Relaxed structures from a DFT study of Nb on Ge's site in GeSi (F-43m)

They can include metastable forms and reference structures, such as a clean host or a free molecule. Learned potentials proposed many of the starting structures, and made any amorphous part.

A periodic cell (Ge26NbSi27, charge +1), relaxed in r2SCAN:
54
Lattice="-8.3202 0 8.3202 0 8.3202 8.3202 -8.3202 8.3202 0" pbc="T T T"
Ge -2.69 2.693 0.033
Nb -7.853 7.765 0.469
Ge -5.573 2.829 2.749
Ge -2.85 0.062 2.827
Ge -0.044 2.841 2.8
Si -4.18 4.195 4.14
Si -6.964 6.977 4.129
Si -9.716 9.734 4.163
Ge -5.493 0.063 5.47
Ge -2.793 2.804 5.524
Ge -0.053 5.505 5.458
Ge -5.569 5.585 5.504
Ge -8.339 8.342 5.538
Ge -5.549 11.095 5.549
Ge -8.29 2.695 5.631
Ge -11.08 5.537 5.561
Si -6.938 4.204 6.909
Si -9.709 6.952 6.929
Si -4.192 6.963 6.908
Si -12.474 9.734 6.921
Si -6.945 9.722 6.925
Si -9.721 12.49 6.917
Ge -5.519 2.839 8.271
Ge -2.864 5.501 8.263
Ge -8.328 5.56 8.314
Ge -11.1 8.342 8.3
Ge -5.568 8.329 8.314
Ge -8.342 11.102 8.297
Si -9.732 4.204 9.704
Si -6.945 6.947 9.697
Si -12.508 6.979 9.677
Si -9.714 9.723 9.694
Si -4.199 9.733 9.698
Si -15.306 9.894 9.653
Si -12.495 12.473 9.727
Si -6.972 12.514 9.67
Si -9.957 15.226 9.729
Ge -11.135 5.585 11.072
Ge -5.56 5.558 11.08
Ge -8.327 8.33 11.074
Ge -13.894 8.378 11.065
Ge -11.092 11.093 11.093
Ge -8.365 13.888 11.079
Si -6.943 9.734 12.443
Si -9.731 6.962 12.45
Si -12.444 9.724 12.519
Si -9.711 12.432 12.53
Si -15.234 12.476 12.466
Si -12.475 15.219 12.486
Ge -11.01 8.331 13.952
Si -15.225 15.226 15.007
Si -12.429 12.431 15.252
Si -9.4 9.462 15.566
Ge -13.879 13.888 16.601

A periodic cell (Ge26NbSi27, charge -1, atomic moments summing to 1.2 μB), relaxed in r2SCAN:
54
Lattice="-8.3202 0 8.3202 0 8.3202 8.3202 -8.3202 8.3202 0" pbc="T T T"
Ge -2.785 0.004 2.786
Ge -5.546 2.777 2.774
Ge -8.322 5.523 2.799
Si -6.928 6.952 4.145
Si -4.16 4.179 4.159
Si -9.706 9.717 4.156
Ge -5.535 0.005 5.536
Ge -2.775 2.776 5.545
Ge -11.092 5.547 5.549
Ge -0.002 5.523 5.521
Ge -5.549 5.566 5.544
Ge -8.319 8.323 5.541
Si -6.928 4.166 6.924
Si -9.704 6.941 6.936
Si -4.149 6.95 6.926
Si -12.482 9.717 6.934
Si -6.932 9.715 6.933
Si -9.709 12.487 6.931
Ge -11.089 2.773 8.316
Ge -5.544 2.779 8.322
Ge -13.838 5.52 8.32
Ge -8.319 5.541 8.32
Ge -2.8 5.522 8.316
Ge -11.098 8.322 8.321
Ge -5.542 8.321 8.32
Ge -8.32 11.1 8.32
Nb -8.306 16.513 8.333
Si -9.714 4.168 9.715
Si -6.935 6.94 9.706
Si -12.493 6.952 9.713
Si -9.706 9.714 9.707
Si -4.156 9.718 9.706
Si -15.246 9.753 9.714
Si -12.497 12.473 9.696
Si -6.932 12.489 9.709
Si -9.79 15.169 9.782
Ge -5.548 5.547 11.093
Ge -11.094 5.567 11.093
Ge -8.32 8.322 11.1
Ge -13.861 8.366 11.099
Ge -16.636 11.099 11.097
Ge -11.092 11.104 11.092
Si -9.713 6.952 12.494
Si -12.477 9.727 12.483
Si -6.935 9.72 12.486
Si -15.264 12.475 12.466
Si -9.697 12.474 12.497
Si -12.48 15.267 12.482
Ge -11.096 8.364 13.866
Ge -13.867 11.104 13.868
Ge -8.33 11.096 13.868
Si -15.174 15.168 15.174
Si -9.705 9.737 15.256
Si -12.459 12.469 15.266

A periodic cell (Ge26NbSi27, charge -3), relaxed in r2SCAN:
54
Lattice="-8.3202 0 8.3202 0 8.3202 8.3202 -8.3202 8.3202 0" pbc="T T T"
Ge -2.759 5.536 2.78
Ge -8.288 11.079 2.789
Si -6.922 6.917 4.147
Si -4.149 4.149 4.171
Si -9.698 9.699 4.15
Ge -8.314 8.292 5.54
Ge -5.536 5.536 5.564
Ge -11.089 11.056 5.555
Ge -8.295 13.838 5.583
Si -6.917 4.134 6.939
Si -9.705 6.906 6.935
Si -4.122 6.918 6.95
Si -12.495 9.695 6.944
Si -6.916 9.686 6.934
Si -9.702 12.45 6.94
Nb -8.322 0.091 8.317
Ge -8.312 5.511 8.328
Ge -11.101 8.291 8.325
Ge -5.521 8.295 8.334
Ge -8.311 11.06 8.329
Ge -5.575 13.852 8.31
Ge -13.849 11.078 8.358
Ge -11.045 13.849 8.35
Si -9.704 4.134 9.719
Si -12.495 6.916 9.714
Si -6.921 6.91 9.72
Si -9.708 9.686 9.722
Si -4.128 9.7 9.715
Si -12.47 12.49 9.69
Si -6.923 12.454 9.717
Si -9.632 15.25 9.666
Si -15.205 9.714 9.759
Ge -13.838 8.329 11.122
Ge -8.308 8.296 11.118
Ge -11.091 11.098 11.105
Ge -5.533 11.063 11.104
Ge -8.327 13.845 11.078
Ge -13.836 13.856 11.121
Ge -11.04 16.595 11.061
Si -9.694 6.918 12.515
Si -12.467 9.704 12.493
Si -6.924 9.704 12.508
Si -15.267 12.487 12.483
Si -9.686 12.495 12.485
Si -12.478 15.327 12.484
Ge -11.116 13.861 13.849
Ge -11.095 8.329 13.866
Ge -13.856 11.097 13.869
Ge -8.335 11.098 13.856
Ge -13.904 16.595 13.918
Si -9.752 9.757 15.204
Si -12.483 12.496 15.279
Si -15.31 15.248 15.313
Ge -11.105 11.096 16.619

A periodic cell (Ge26NbSi27, charge -2, atomic moments summing to 0.7 μB), relaxed in r2SCAN:
54
Lattice="-8.3202 0 8.3202 0 8.3202 8.3202 -8.3202 8.3202 0" pbc="T T T"
Ge -2.77 5.541 2.778
Ge -8.308 11.1 2.812
Si -4.152 4.15 4.168
Si -6.914 6.929 4.154
Si -9.704 9.691 4.153
Ge -8.31 8.301 5.544
Ge -5.535 5.539 5.559
Ge -11.095 11.056 5.552
Ge -8.323 13.841 5.559
Si -6.921 4.139 6.936
Si -9.698 6.917 6.938
Si -4.135 6.929 6.94
Si -12.491 9.691 6.94
Si -6.92 9.693 6.939
Si -9.709 12.457 6.936
Nb -8.303 0.034 8.329
Ge -8.314 5.516 8.328
Ge -11.093 8.301 8.326
Ge -5.53 8.299 8.333
Ge -13.847 11.081 8.344
Ge -8.311 11.075 8.329
Ge -2.779 11.083 8.309
Ge -11.083 13.838 8.335
Ge -5.538 13.838 8.319
Si -9.707 4.14 9.719
Si -12.489 6.93 9.715
Si -6.928 6.916 9.72
Si -9.701 9.693 9.72
Si -4.133 9.693 9.718
Si -12.481 12.481 9.702
Si -6.915 12.461 9.721
Si -9.674 15.196 9.689
Si -15.214 9.763 9.785
Ge -13.839 8.345 11.116
Ge -8.313 8.3 11.116
Ge -11.083 11.098 11.101
Ge -5.532 11.057 11.104
Ge -8.304 13.848 11.093
Ge -13.849 13.859 11.116
Ge -11.058 16.588 11.075
Si -9.711 6.929 12.504
Si -12.469 9.717 12.49
Si -6.922 9.694 12.507
Si -15.261 12.491 12.495
Si -9.684 12.499 12.477
Si -12.475 15.297 12.486
Ge -8.325 11.105 13.841
Ge -11.101 8.346 13.866
Ge -13.858 11.097 13.877
Ge -11.098 13.862 13.857
Ge -13.887 16.587 13.904
Si -9.728 9.767 15.197
Si -12.461 12.483 15.272
Si -15.274 15.186 15.28

A periodic cell (Ge26NbSi27, atomic moments summing to 0.7 μB), relaxed in r2SCAN:
54
Lattice="-8.3202 0 8.3202 0 8.3202 8.3202 -8.3202 8.3202 0" pbc="T T T"
Nb -8.035 7.835 0.293
Ge -2.852 0.064 2.805
Ge -8.339 5.609 2.762
Si -4.183 4.195 4.138
Si -6.924 7.008 4.137
Si -9.708 9.726 4.152
Ge -5.518 0.061 5.472
Ge -2.799 2.786 5.521
Ge -0.05 5.476 5.452
Ge -5.576 5.578 5.519
Ge -8.327 8.344 5.545
Ge -11.086 5.555 5.553
Si -6.943 4.176 6.913
Si -9.707 6.956 6.933
Si -4.174 6.964 6.901
Si -12.487 9.726 6.932
Si -6.932 9.729 6.93
Si -9.72 12.47 6.919
Ge -5.571 2.778 8.303
Ge -8.33 5.548 8.312
Ge -2.879 5.47 8.261
Ge -13.863 5.601 8.299
Ge -11.095 8.343 8.314
Ge -5.559 8.326 8.314
Ge -8.328 11.104 8.312
Si -9.725 4.171 9.7
Si -6.941 6.937 9.7
Si -12.496 7.001 9.718
Si -9.709 9.727 9.708
Si -15.212 9.753 9.747
Si -4.195 9.759 9.685
Si -12.512 12.436 9.707
Si -6.968 12.546 9.666
Si -10.003 15.175 9.746
Ge -8.331 2.776 11.072
Ge -5.559 5.533 11.083
Ge -11.114 5.576 11.07
Ge -8.326 8.325 11.083
Ge -11.07 11.112 11.115
Ge -5.586 11.151 11.058
Ge -13.795 8.43 11.16
Si -6.957 9.757 12.449
Si -9.734 6.962 12.474
Si -15.255 12.438 12.453
Si -9.681 12.486 12.511
Si -12.488 15.247 12.474
Si -12.381 9.736 12.577
Ge -8.34 11.041 13.929
Ge -13.843 11.111 13.889
Ge -10.997 8.361 13.966
Si -15.2 15.17 14.979
Si -12.44 12.478 15.278
Si -9.5 9.529 15.468
Ge -11.031 11.037 16.623

A periodic cell (Ge26NbSi27, charge +1), relaxed in r2SCAN:
54
Lattice="-8.3202 0 8.3202 0 8.3202 8.3202 -8.3202 8.3202 0" pbc="T T T"
Nb -1.166 1.209 1.289
Ge -5.49 2.782 2.804
Si -6.879 6.878 4.098
Si -4.093 4.161 4.177
Si -9.682 9.693 4.214
Ge -10.971 5.465 5.524
Ge -5.523 5.509 5.534
Ge -13.723 8.309 5.532
Ge -8.243 8.256 5.514
Ge -5.515 11.014 5.502
Ge -10.983 11.162 5.566
Si -6.874 4.084 6.912
Si -9.621 6.879 6.916
Si -4.135 6.893 6.914
Si -12.319 9.691 6.887
Si -6.897 9.673 6.922
Si -9.62 12.528 6.999
Ge -13.901 10.86 8.227
Ge -11.091 2.85 8.328
Ge -13.724 5.493 8.345
Ge -8.241 5.487 8.307
Ge -10.993 8.264 8.298
Ge -5.512 8.27 8.303
Ge -8.253 11.066 8.323
Ge -11.13 13.819 8.352
Si -15.351 8.959 8.968
Si -9.64 15.256 9.642
Si -9.664 4.211 9.747
Si -12.341 6.88 9.716
Si -6.893 6.904 9.709
Si -9.637 9.669 9.693
Si -4.161 9.679 9.716
Si -12.535 12.317 9.67
Si -6.854 12.455 9.686
Ge -13.908 8.243 10.906
Ge -13.853 13.779 11.049
Ge -8.258 8.299 11.101
Ge -11.076 11.019 11.054
Ge -16.536 11.12 11.121
Ge -8.292 13.818 11.057
Ge -11.006 5.569 11.182
Ge -11.152 16.587 11.193
Si -12.514 9.631 12.366
Si -9.658 12.373 12.43
Si -6.846 9.658 12.481
Si -12.468 15.088 12.506
Si -9.622 6.972 12.555
Si -15.215 12.55 12.598
Ge -11.099 8.343 13.879
Ge -8.266 11.011 13.868
Ge -16.547 14.047 14.072
Si -12.454 12.444 15.165
Si -9.554 9.556 15.331
Si -15.023 15.472 15.518

A periodic cell (Ge26NbSi27, atomic moments summing to 0.7 μB), relaxed in r2SCAN:
54
Lattice="-8.3202 0 8.3202 0 8.3202 8.3202 -8.3202 8.3202 0" pbc="T T T"
Ge -2.749 2.722 0.033
Nb -8.184 8.077 0.184
Ge -2.831 0.018 2.841
Ge -0.043 2.81 2.825
Ge -2.803 5.561 2.793
Ge -5.585 8.339 2.753
Si -6.972 6.942 4.141
Si -4.187 4.17 4.174
Si -9.721 9.711 4.19
Ge -5.573 5.572 5.541
Ge -8.332 2.739 5.596
Ge -2.8 2.774 5.563
Ge -13.861 8.329 5.566
Ge -8.341 8.306 5.56
Ge -2.75 8.34 5.605
Ge -5.556 11.066 5.573
Ge -8.348 13.826 5.553
Si -6.95 4.184 6.928
Si -4.174 6.939 6.943
Si -9.722 6.923 6.951
Si -12.489 9.711 6.964
Si -6.948 9.683 6.952
Si -9.72 12.46 6.961
Ge -5.539 2.826 8.309
Ge -8.336 5.539 8.344
Ge -2.822 5.509 8.322
Ge -11.11 8.306 8.337
Ge -5.566 8.299 8.348
Ge -8.341 11.059 8.337
Ge -5.516 13.782 8.322
Si -9.74 4.174 9.732
Si -12.513 6.927 9.704
Si -6.949 6.92 9.739
Si -9.722 9.685 9.733
Si -4.188 9.705 9.729
Si -15.271 9.884 9.723
Si -12.495 12.469 9.732
Si -6.953 12.453 9.711
Si -9.888 15.169 9.828
Ge -8.334 8.303 11.126
Ge -11.105 11.072 11.114
Ge -5.572 11.084 11.118
Ge -13.883 13.849 11.125
Ge -8.35 13.819 11.111
Si -9.726 6.933 12.515
Si -12.49 9.691 12.502
Si -6.952 9.701 12.509
Si -9.709 12.435 12.524
Si -15.268 12.464 12.513
Si -12.499 15.239 12.525
Ge -11.098 13.835 13.893
Si -15.164 15.137 15.171
Si -12.442 12.409 15.282
Si -9.606 9.662 15.382

A periodic cell (Ge26NbSi27, atomic moments summing to 0.7 μB), relaxed in r2SCAN:
54
Lattice="-8.3202 0 8.3202 0 8.3202 8.3202 -8.3202 8.3202 0" pbc="T T T"
Nb -8.073 8.034 0.157
Ge -2.767 0.025 2.772
Si -4.154 4.184 4.13
Si -6.95 6.946 4.107
Si -9.686 9.73 4.138
Ge -5.482 0.033 5.484
Ge -2.76 2.79 5.515
Ge -5.537 5.585 5.498
Ge -8.317 8.322 5.516
Ge -8.289 2.739 5.572
Si -6.913 4.203 6.887
Si -9.695 6.938 6.907
Si -4.14 6.948 6.903
Si -12.455 9.73 6.91
Si -6.918 9.7 6.904
Si -9.687 12.482 6.91
Ge -11.043 2.745 8.318
Ge -5.494 2.845 8.263
Ge -2.791 5.516 8.279
Ge -8.307 5.555 8.299
Ge -11.088 8.32 8.286
Ge -5.526 8.319 8.297
Ge -8.315 11.073 8.287
Si -15.266 9.911 9.643
Si -9.719 4.203 9.692
Si -6.917 6.943 9.682
Si -12.505 6.956 9.658
Si -9.699 9.7 9.684
Si -4.148 9.716 9.687
Si -12.462 12.486 9.696
Si -6.94 12.468 9.675
Si -9.81 15.157 9.773
Ge -13.908 8.358 11.026
Ge -8.334 2.839 11.094
Ge -11.111 5.589 11.066
Ge -5.528 5.558 11.071
Ge -8.301 8.32 11.072
Ge -11.081 11.084 11.073
Ge -5.535 11.106 11.065
Ge -8.333 13.8 11.109
Si -9.702 6.955 12.458
Si -12.465 9.707 12.46
Si -6.918 9.721 12.452
Si -9.691 12.42 12.511
Si -15.227 12.48 12.45
Si -12.439 15.247 12.458
Ge -8.326 5.515 13.796
Ge -13.854 11.086 13.843
Ge -11.033 8.354 13.895
Ge -11.074 13.845 13.857
Si -15.12 15.155 15.056
Si -12.43 12.43 15.241
Si -9.535 9.658 15.4
Ge -13.839 13.816 16.604

A periodic cell (Ge63NbSi64, charge +1), relaxed in r2SCAN:
128
Lattice="-11.0936 0 11.0936 0 11.0936 11.0936 -11.0936 11.0936 0" pbc="T T T"
Ge -2.67 2.67 0.014
Ge -5.529 5.529 0.002
Nb -10.587 10.588 0.506
Ge -2.847 0.033 2.842
Ge -5.558 2.786 2.776
Ge -0.034 2.848 2.842
Ge -8.326 5.56 2.769
Ge -2.787 5.559 2.775
Si -4.165 4.166 4.159
Si -6.939 6.941 4.155
Si -9.724 9.722 4.155
Si -12.483 12.482 4.179
Ge -5.547 0.01 5.548
Ge -8.318 2.787 5.537
Ge -0.011 5.548 5.547
Ge -5.553 5.553 5.542
Ge -8.328 8.329 5.535
Ge -2.787 8.32 5.537
Ge -2.782 2.782 5.552
Ge -11.093 5.528 5.567
Ge -13.867 8.313 5.567
Ge -11.098 11.099 5.559
Ge -5.529 11.094 5.567
Ge -8.313 13.867 5.566
Si -6.935 4.166 6.929
Si -9.711 6.942 6.927
Si -4.165 6.935 6.93
Si -12.478 9.704 6.944
Si -6.941 9.711 6.928
Si -15.252 12.48 6.936
Si -9.703 12.479 6.944
Si -12.48 15.251 6.936
Ge -8.252 0.033 8.246
Ge -0.035 8.252 8.246
Ge -5.543 2.782 8.313
Ge -13.846 5.515 8.343
Ge -2.782 5.543 8.313
Ge -8.32 5.559 8.308
Ge -16.621 8.313 8.321
Ge -11.091 8.319 8.328
Ge -5.558 8.32 8.308
Ge -13.866 11.096 8.323
Ge -8.318 11.092 8.328
Ge -5.513 13.847 8.342
Ge -11.096 13.866 8.323
Ge -8.312 16.622 8.32
Ge -11.081 2.669 8.426
Ge -2.669 11.081 8.426
Si -9.705 4.173 9.696
Si -12.473 6.926 9.715
Si -6.937 6.937 9.707
Si -15.244 9.704 9.71
Si -9.705 9.706 9.712
Si -4.172 9.705 9.696
Si -18.01 12.482 9.705
Si -12.478 12.478 9.71
Si -6.926 12.475 9.714
Si -9.704 15.245 9.71
Si -15.252 15.251 9.708
Si -12.483 18.009 9.705
Ge -8.252 2.849 11.06
Ge -11.085 5.547 11.104
Ge -5.547 5.548 11.084
Ge -13.86 8.319 11.097
Ge -8.319 8.321 11.097
Ge -2.848 8.252 11.061
Ge -16.629 11.099 11.091
Ge -11.092 11.093 11.097
Ge -5.546 11.087 11.103
Ge -13.865 13.866 11.093
Ge -8.318 13.862 11.097
Ge -11.098 16.63 11.091
Si -12.492 4.173 12.483
Si -15.26 6.942 12.476
Si -9.702 6.936 12.486
Si -18.034 9.721 12.464
Si -12.476 9.706 12.483
Si -6.933 9.704 12.486
Si -15.244 12.479 12.485
Si -9.705 12.477 12.483
Si -4.172 12.492 12.484
Si -20.795 12.707 12.486
Si -12.479 15.245 12.485
Si -17.992 15.277 12.502
Si -6.941 15.261 12.477
Si -15.277 17.992 12.502
Si -9.721 18.034 12.466
Si -12.704 20.793 12.487
Ge -19.447 11.107 13.835
Ge -11.111 19.445 13.837
Ge -16.652 8.328 13.86
Ge -11.091 8.321 13.869
Ge -13.86 11.092 13.871
Ge -8.32 11.092 13.869
Ge -16.622 13.867 13.876
Ge -11.091 13.862 13.871
Ge -19.408 16.646 13.873
Ge -13.868 16.622 13.876
Ge -16.645 19.409 13.874
Si -15.26 9.712 15.247
Si -9.71 15.261 15.248
Si -12.481 6.937 15.251
Si -9.702 9.703 15.255
Si -18.025 12.494 15.256
Si -12.474 12.475 15.262
Si -6.936 12.48 15.252
Si -15.235 15.234 15.287
Si -20.779 15.277 15.289
Si -18.016 18.017 15.265
Si -12.495 18.023 15.258
Si -15.277 20.78 15.289
Ge -11.086 11.087 16.643
Ge -19.409 19.409 16.637
Ge -13.846 13.847 16.676
Ge -16.63 16.629 16.652
Si -12.492 9.705 18.016
Si -9.704 12.492 18.016
Si -17.995 15.234 18.046
Si -20.779 17.992 18.005
Si -15.235 17.995 18.046
Si -17.992 20.779 18.004
Si -15.193 12.452 18.088
Si -12.451 15.194 18.09
Si -20.798 20.797 20.577
Si -15.194 15.194 20.83
Si -18.025 18.025 20.786
Si -12.195 12.195 21.087
Ge -19.447 19.446 22.172

A periodic cell (Ge63NbSi64, charge -1, atomic moments summing to 1.2 μB), relaxed in r2SCAN:
128
Lattice="-11.0936 0 11.0936 0 11.0936 11.0936 -11.0936 11.0936 0" pbc="T T T"
Ge -5.543 5.543 0.002
Ge -8.308 11.095 2.787
Si -4.159 4.158 4.159
Si -6.934 6.934 4.16
Si -9.71 9.707 4.158
Si -12.479 12.476 4.152
Ge -5.547 0.005 5.547
Ge -5.547 5.545 5.546
Ge -0.003 5.543 5.543
Ge -8.323 8.325 5.545
Ge -11.098 11.092 5.547
Ge -5.547 11.094 5.548
Ge -13.862 13.862 5.542
Ge -11.092 5.543 5.551
Si -6.934 4.158 6.934
Si -9.703 6.933 6.933
Si -4.16 6.934 6.933
Si -12.484 9.702 6.933
Si -6.933 9.706 6.933
Si -15.253 12.485 6.934
Si -9.705 12.481 6.927
Si -12.483 15.252 6.932
Ge -8.324 5.543 8.323
Ge -2.772 5.548 8.322
Ge -11.094 8.318 8.32
Ge -5.545 8.325 8.322
Ge -13.868 11.095 8.32
Ge -8.319 11.097 8.319
Ge -2.786 11.096 8.309
Ge -16.646 13.863 8.325
Ge -11.092 13.866 8.318
Si -9.709 4.157 9.709
Si -12.483 6.93 9.704
Si -6.933 6.933 9.702
Si -15.254 9.703 9.704
Si -9.705 9.707 9.704
Si -4.159 9.707 9.71
Si -18.034 12.477 9.709
Si -12.481 12.482 9.706
Si -6.927 12.481 9.704
Si -15.254 15.252 9.704
Si -9.706 15.255 9.706
Si -12.481 18.029 9.707
Ge -11.094 5.548 11.094
Ge -5.552 5.543 11.091
Ge -13.867 8.318 11.094
Ge -8.32 8.319 11.092
Ge -16.64 11.092 11.09
Ge -11.094 11.093 11.094
Ge -5.548 11.092 11.098
Ge -19.401 13.882 11.101
Ge -13.87 13.866 11.096
Ge -8.318 13.866 11.091
Ge -11.094 16.642 11.093
Ge -13.885 19.396 11.1
Nb -11.091 22.179 11.093
Si -12.479 4.156 12.478
Si -15.255 6.933 12.484
Si -9.703 6.931 12.483
Si -18.029 9.707 12.477
Si -12.483 9.706 12.482
Si -6.934 9.702 12.484
Si -20.753 12.526 12.528
Si -15.26 12.481 12.482
Si -9.707 12.483 12.48
Si -4.154 12.477 12.478
Si -18.019 15.26 12.474
Si -12.481 15.255 12.481
Si -6.933 15.252 12.483
Si -15.265 18.012 12.469
Si -9.707 18.029 12.48
Si -12.533 20.745 12.532
Ge -13.864 5.544 13.863
Ge -16.643 8.325 13.865
Ge -11.095 8.318 13.867
Ge -13.869 11.097 13.868
Ge -8.32 11.096 13.867
Ge -22.18 13.881 13.88
Ge -16.646 13.868 13.873
Ge -11.096 13.867 13.869
Ge -5.543 13.862 13.862
Ge -19.412 16.635 13.87
Ge -13.867 16.646 13.867
Ge -8.323 16.641 13.865
Ge -16.633 19.41 13.867
Ge -11.1 19.396 13.883
Ge -13.885 22.176 13.883
Si -12.485 6.933 15.254
Si -15.254 9.706 15.254
Si -9.703 9.702 15.253
Si -18.02 12.467 15.261
Si -12.482 12.481 15.26
Si -6.934 12.485 15.254
Si -20.807 15.259 15.262
Si -15.252 15.256 15.252
Si -9.705 15.252 15.255
Si -18.028 18.03 15.252
Si -12.469 18.014 15.265
Si -15.266 20.807 15.266
Ge -13.866 8.325 16.643
Ge -11.09 11.091 16.64
Ge -19.408 13.868 16.635
Ge -13.873 13.869 16.645
Ge -8.326 13.862 16.645
Ge -16.641 16.643 16.64
Ge -19.414 19.41 16.647
Ge -13.868 19.41 16.634
Si -12.478 9.708 18.029
Si -15.26 12.468 18.021
Si -9.709 12.476 18.034
Si -18.028 15.256 18.029
Si -12.474 15.259 18.019
Si -20.812 18.013 18.015
Si -15.254 18.029 18.028
Si -18.016 20.807 18.015
Ge -16.635 13.869 19.408
Ge -11.101 13.881 19.402
Ge -19.414 16.646 19.414
Ge -13.871 16.635 19.411
Ge -22.182 19.396 19.396
Ge -16.647 19.411 19.414
Ge -19.398 22.177 19.398
Si -20.748 20.745 20.747
Si -12.525 12.525 20.755
Si -15.262 15.259 20.807
Si -18.015 18.013 20.811
Ge -13.88 13.88 22.18
Ge -19.397 19.396 22.181

A periodic cell (Ge63NbSi64, atomic moments summing to 0.6 μB), relaxed in r2SCAN:
128
Lattice="-11.0936 0 11.0936 0 11.0936 11.0936 -11.0936 11.0936 0" pbc="T T T"
Ge -2.793 2.795 0.011
Ge -5.545 5.547 0.003
Ge -8.297 8.299 0.004
Ge -2.796 0.006 2.794
Ge -5.547 2.776 2.774
Ge -0.008 2.797 2.794
Ge -8.316 5.547 2.776
Ge -11.087 8.302 2.79
Ge -8.296 11.09 2.795
Si -4.16 4.165 4.157
Si -6.931 6.94 4.158
Si -9.707 9.709 4.161
Si -12.48 12.479 4.163
Ge -5.543 0.003 5.545
Ge -8.318 2.776 5.546
Ge -2.775 2.777 5.542
Ge -11.089 5.549 5.544
Ge -0.002 5.545 5.545
Ge -5.547 5.552 5.545
Ge -13.868 8.319 5.55
Ge -8.323 8.324 5.546
Ge -11.092 11.096 5.547
Ge -5.545 11.092 5.546
Si -6.933 4.165 6.931
Si -9.706 6.935 6.933
Si -4.16 6.938 6.931
Si -12.481 9.709 6.931
Si -6.932 9.705 6.931
Si -15.253 12.484 6.931
Si -9.706 12.483 6.934
Si -12.482 15.252 6.931
Ge -8.292 0.006 8.293
Ge -11.08 2.793 8.304
Ge -5.548 2.776 8.317
Ge -13.861 5.544 8.322
Ge -2.777 5.546 8.316
Ge -8.32 5.553 8.32
Ge -16.639 8.32 8.319
Ge -11.094 8.325 8.317
Ge -5.547 8.323 8.322
Ge -0.003 8.297 8.297
Ge -13.867 11.098 8.318
Ge -8.319 11.094 8.318
Ge -2.793 11.087 8.3
Ge -11.092 13.871 8.32
Si -9.703 4.169 9.709
Si -12.478 6.936 9.705
Si -6.932 6.934 9.707
Si -15.252 9.708 9.703
Si -9.707 9.709 9.704
Si -4.163 9.706 9.709
Si -18.021 12.479 9.707
Si -12.48 12.483 9.704
Si -6.933 12.481 9.704
Si -15.253 15.251 9.704
Si -9.706 15.257 9.708
Si -12.482 18.022 9.702
Nb -11.082 0.003 11.079
Ge -8.3 2.794 11.089
Ge -5.544 5.547 11.09
Ge -11.09 5.556 11.095
Ge -13.867 8.323 11.091
Ge -8.318 8.326 11.091
Ge -2.79 8.302 11.089
Ge -16.637 11.093 11.094
Ge -11.093 11.098 11.091
Ge -5.551 11.093 11.093
Ge -13.865 13.871 11.095
Ge -8.318 13.87 11.092
Ge -11.093 16.647 11.093
Si -12.477 4.169 12.478
Si -15.251 6.935 12.478
Si -9.703 6.941 12.481
Si -18.023 9.707 12.478
Si -12.48 9.71 12.477
Si -6.933 9.707 12.483
Si -20.744 12.539 12.544
Si -15.251 12.481 12.479
Si -9.706 12.484 12.478
Si -4.166 12.479 12.48
Si -18.014 15.262 12.481
Si -12.476 15.257 12.478
Si -6.933 15.254 12.48
Si -15.261 18.018 12.481
Si -9.702 18.022 12.482
Si -12.535 20.754 12.533
Ge -8.322 5.545 13.863
Ge -13.865 5.552 13.865
Ge -16.637 8.325 13.863
Ge -11.095 8.326 13.866
Ge -13.866 11.095 13.867
Ge -8.319 11.101 13.866
Ge -16.635 13.87 13.868
Ge -11.094 13.869 13.868
Ge -13.866 16.641 13.866
Ge -16.637 19.415 13.868
Si -18.029 18.026 15.248
Si -12.477 6.934 15.252
Si -15.251 9.706 15.253
Si -9.7 9.706 15.25
Si -18.012 12.483 15.264
Si -12.479 12.48 15.255
Si -6.93 12.482 15.255
Si -20.798 15.261 15.264
Si -15.252 15.258 15.255
Si -9.704 15.253 15.252
Si -12.482 18.02 15.262
Si -15.26 20.8 15.264
Ge -13.862 8.322 16.639
Ge -11.091 11.091 16.636
Ge -19.409 13.869 16.643
Ge -13.866 13.87 16.64
Ge -16.641 16.646 16.64
Ge -19.411 19.414 16.641
Si -12.476 9.707 18.023
Si -15.261 12.48 18.015
Si -9.705 12.478 18.02
Si -18.022 15.255 18.028
Si -12.476 15.261 18.017
Si -20.798 18.014 18.014
Si -15.251 18.022 18.031
Si -18.011 20.8 18.014
Ge -16.637 13.867 19.414
Ge -19.411 16.641 19.413
Si -12.54 12.536 20.747
Si -20.733 20.738 20.73
Si -15.261 15.263 20.8
Si -18.014 18.016 20.798

A periodic cell (Ge26NbSi27, charge +1), relaxed in r2SCAN:
54
Lattice="-8.3202 0 8.3202 0 8.3202 8.3202 -8.3202 8.3202 0" pbc="T T T"
Nb -0.562 0.452 0.54
Si -4.144 4.122 4.106
Si -6.923 6.906 4.122
Si -9.686 9.666 4.121
Ge -2.754 2.739 5.489
Ge -5.53 5.506 5.492
Ge -8.31 8.276 5.513
Ge -5.56 11.075 5.52
Si -6.926 4.143 6.886
Si -9.71 6.909 6.9
Si -4.162 6.908 6.883
Si -12.46 9.682 6.878
Si -6.938 9.682 6.898
Si -9.697 12.447 6.885
Ge -5.481 2.796 8.239
Ge -2.837 5.447 8.244
Ge -8.313 5.515 8.273
Ge -11.097 8.289 8.284
Ge -5.553 8.278 8.271
Ge -8.322 11.062 8.285
Si -15.054 9.664 9.648
Si -4.163 9.669 9.648
Si -9.691 4.118 9.651
Si -12.467 6.885 9.662
Si -6.941 6.911 9.669
Si -9.705 9.676 9.664
Si -12.505 12.458 9.719
Si -6.923 12.452 9.658
Si -9.798 14.989 9.761
Ge -11.081 5.498 11.04
Ge -16.628 11.047 11.044
Ge -5.531 11.064 11.037
Ge -5.574 5.538 11.086
Ge -13.797 8.259 11.089
Ge -8.324 8.29 11.056
Ge -2.797 8.29 11.076
Ge -11.089 11.055 11.056
Ge -8.286 13.765 11.119
Si -9.7 6.885 12.426
Si -6.917 9.683 12.42
Si -12.488 9.707 12.454
Si -15.27 12.496 12.494
Si -9.748 12.455 12.471
Si -12.558 15.246 12.519
Ge -11.123 8.259 13.761
Ge -8.28 11.106 13.768
Ge -11.124 13.855 13.85
Ge -8.319 5.618 13.925
Ge -5.659 8.318 13.938
Si -9.668 9.643 15.024
Si -12.528 12.492 15.23
Si -15.543 15.543 15.498
Ge -11.08 11.042 16.591
Ge -13.964 13.94 16.594
